Computed properties of Pb2Ni2Te5 (P-3m1)

This crystal was built from Ge2V2Te5 (P-3m1; itself made from Ge2Sb2Te5 by substitution) by replacing Ge by Pb, then replacing V by Ni.

The DFT code relaxed the cell in rVV10, with the DFT code's soft PAW datasets, plane waves to 420 eV, Gaussian smearing of 0.1 eV.

Computing times, on virtual CPUs of a shared Intel Xeon (Granite Rapids) server
Method | k-points | One run
rVV10 | 9×9×2 | 1.7 min on 1 CPU
r2SCAN+rVV10 | 9×9×2 | 87 s on 1 CPU
One run is the wall time to compute the 9-atom cell from scratch, at fixed geometry with those k-points, plus any analysis of its bands, orbitals and charges, which differs between methods.

The density of states is a broadened average over interpolated bands, and can be 20% or more from the value at the Fermi level itself. The properties listed below are for a state with no moment on Ni. The geometry comes from the rVV10 functional, which tends to make lattice constants too large, by up to about 3%.

Method | Formation energy (eV/atom) | Volume per atom (Å³) | Density of states at E_F (states/eV per atom)
rVV10 | −0.147 | 27.34 | 0.59

It has no band gap in rVV10, and the states at the Fermi level are mainly Te p and Ni d.

The crystal is trigonal (P-3m1). Its primitive cell in POSCAR format:
Pb2Ni2Te5
1.0
3.4827 2.0107 0
-3.4827 2.0107 0
0 0 17.566
Ni Pb Te
2 2 5
Direct
0 0 0.6494
0 0 0.3506
0.3333 0.6667 0.8747
0.6667 0.3333 0.1253
0 0 0
0.6667 0.3333 0.7258
0.3333 0.6667 0.2742
0.3333 0.6667 0.5757
0.6667 0.3333 0.4243